Crystal record: Cd8Zn2SeS7Te2 (C2)

This crystal was modelled from Cd4HgS4Te (Imm2; itself made from Cd5S4Te by substitution) by replacing Hg by Zn, then replacing 12.5% of the S by Se in an ordered pattern.

Method
The geometry is from r2SCAN (VASP, 450 eV cutoff) under symmetry constraints. Single-point runs followed with the hybrid HSE06 (VASP). Values from PBEsol (VASP) follow a separate relaxation.

Computing times, on virtual CPUs of a shared Intel Xeon server
Method | k-points | One run
r2SCAN (VASP) | 3×3×3 | not given
r2SCAN (GPAW) | 3×3×3 | 71 min on 8 CPUs
PBEsol (VASP) | 3×3×3 | not given
GLLB-SC (GPAW) | 3×3×3 | 5.2 min on 2 CPUs
HSE06 (VASP) | 2×2×2 | not given
One run is the wall time to compute the 20-atom cell from scratch, at fixed geometry with those k-points, plus any analysis of its bands, orbitals and charges, which differs between methods.

Spin-orbit coupling is left out of the properties listed below, though the crystal holds Te. The formation energy's elemental references include the S8 molecule.

Structure
The crystal is monoclinic, C2 (No. 5), with a = 5.948 Å, b = 29.668 Å, c = 5.948 Å, β = 90.1°. Its sites are Se 2b (0, 0.6151, 1/2); S 2a (0, 0.1162, 0), 2b (0, 0.1965, 1/2), 2a (0, 0.6964, 0), 2b (0, 0.7945, 1/2), 2a (0, 0.2936, 0), 2b (0, 0.3912, 1/2), 2a (0, 0.8921, 0); Cd 4c (0.248, 0.4408, 0.252), 4c (0.242, 0.0638, 0.242), 4c (0.252, 0.2452, 0.252), 4c (0.250, 0.8427, 0.248); Te 2b (0, 0.0025, 1/2), 2a (0, 0.5023, 0); Zn 4c (0.243, 0.1572, 0.756).

Properties
Method | Band gap (eV) | Formation energy (eV/atom) | Volume per atom (Å³) | Harmonic-mean electron mass (m_e)
r2SCAN | 0.85 | −0.737 | 26.24 | 0.130
HSE06 | 1.31 | n/a | n/a | n/a
PBEsol | 0.39 | −0.562 | 25.60 | 0.083

In r2SCAN the gap is indirect; the valence edge is mainly Te p; the conduction edge is mainly Cd s and S s.

Stability
At 0 K, the machine-learned potential SevenNet-0 finds no imaginary vibration in a supercell of 80 atoms.